Crystal record: W2Cu (Fm-3m)

W2Cu was modelled from W2Ni (Fm-3m; itself made from NiSi2 by substitution) by replacing Ni by Cu.

How was it computed?
We optimised the atoms and lattice with plane-wave PBEsol in VASP, keeping the symmetry. We then ran r2SCAN (GPAW) on the result. For comparison we relaxed it with the machine-learned potential PET-OMat-S and PBE (Quantum ESPRESSO).

Computing times, on virtual CPUs of a shared server
Method | k-points | One run
PBEsol (VASP) | 12×12×12 | not given
PBE (Quantum ESPRESSO) | 12×12×12 | 56 s on 2 CPUs
r2SCAN (GPAW) | 12×12×12 | not given
PET-OMat-S | n/a | under 1 s on 1 CPU
One run is the wall time to compute the 3-atom cell from scratch, at fixed geometry with those k-points, plus any analysis of its bands, orbitals and charges, which differs between methods.

A machine-learned potential finds that this structure, once disturbed, distorts and gains at least 769 meV per atom. The density of states is a broadened average over interpolated bands, and can be 20% or more from the value at the Fermi level itself. The Fermi velocity is from interpolated bands, which at times puts it 10 to 20% too low.

What does the calculation predict?
Property | PBEsol | PET-OMat-S | r2SCAN | PBE
Formation energy (eV/atom) | 1.117 | 1.088 | n/a | 1.081
Volume per atom (Å³) | 15.91 | 16.44 | n/a | 16.41
Density of states at E_F (states/eV per atom) | 0.86 | n/a | 0.78 | 0.88
Mean Fermi velocity (10⁵ m/s) | 4.6 | n/a | 4.8 | 4.5

It has no band gap in PBEsol, and the states at the Fermi level are mainly W d.

What is known of its stability?
At 0 K, PET-OMat-S finds it unstable against strain. In PBEsol it is unstable against its elements.

Where are the atoms?
The crystal is cubic (Fm-3m). Its primitive cell in JSON:
{"lattice_angstrom": [[0.0, 2.8793, 2.8793], [2.8793, 0.0, 2.8793], [2.8793, 2.8793, 0.0]], "species": ["Cu", "W", "W"], "fractional": [[0.0, 0.0, 0.0], [0.25, 0.25, 0.25], [0.75, 0.75, 0.75]]}